Crystal record: La3ZnSn2 (P4/mmm)

This crystal was built from La3ZnIn2 (P4/mmm) by replacing In by Sn.

How was it computed?
Our DFT code relaxed the cell in PBEsol, with our DFT code's soft PAW datasets, plane waves to 420 eV, Gaussian smearing of 0.1 eV. A copy was also relaxed with the machine-learned potential PET-MAD-S 1.6.

Computing times, on virtual CPUs of a shared AMD EPYC server
Method | k-points | One run
PBEsol (our DFT code) | 10×10×3 | 30 s on 1 CPU
PET-MAD-S 1.6 | n/a | under 1 s on 1 CPU
One run is the wall time to compute the 6-atom cell from scratch, at fixed geometry with those k-points, plus any analysis of its bands, orbitals and charges, which differs between methods.

The plasma energy is the unscreened one, from the bands' slopes on the Fermi surface, which was sampled on a fine grid of its own, and not on the k-mesh. It is not the plasmon's energy, which is shifted by transitions between bands. Among metals that have been measured, Drude fits to optical data mostly come within 10% of such values for simple and noble metals. They are up to about 40% lower for transition metals and their compounds, and lower still for strongly correlated ones. The mean over directions is a root mean square. The product ρλ of resistivity and mean free path follows from the Fermi surface alone, which was sampled on a fine grid of its own, and not on the k-mesh. It assumes one mean free path λ for all electrons, and gives neither ρ nor λ by itself. The smaller it is, the less resistivity a thin film's or wire's surfaces add. As a guide to real films it is rough: among metals that have been measured, fits to resistivity against thickness match it for some, and are larger for most, at times tenfold. The mean over directions is a harmonic one, and can be far from the value in any one direction: here the values in the basal plane and along c differ by a factor of up to 1.7.

Where are the atoms?
The crystal is tetragonal (P4/mmm). Its primitive cell in fractional coordinates:
a, b, c = 3.566, 3.566, 12.995 Å; α, β, γ = 90°, 90°, 90°
Zn 0.5 0.5 0.5
Sn 0.5 0.5 0.1737
Sn 0.5 0.5 0.8263
La 0 0 0
La 0 0 0.346
La 0 0 0.654

What does the calculation predict?
Method | Formation energy (eV/atom) | Volume per atom (Å³) | Drude plasma energy (mean over directions), in eV | Resistivity times mean free path, ρλ (mean over directions), in 10⁻¹⁶ Ω m²
PBEsol | −0.598 | 27.53 | 3.53 | 16.0
PET-MAD-S 1.6 | −0.629 | 29.02 | n/a | n/a

It has no band gap in PBEsol. OptB88-vdW in the program VASP has no result, as it relaxes the crystal to another structure. LDA in the program GPAW has no result, as it didn't converge within the allowed steps.

What is known of its stability?
At 0 K, PBEsol finds an imaginary vibration in a supercell of 192 atoms, which may only come from too few k-points.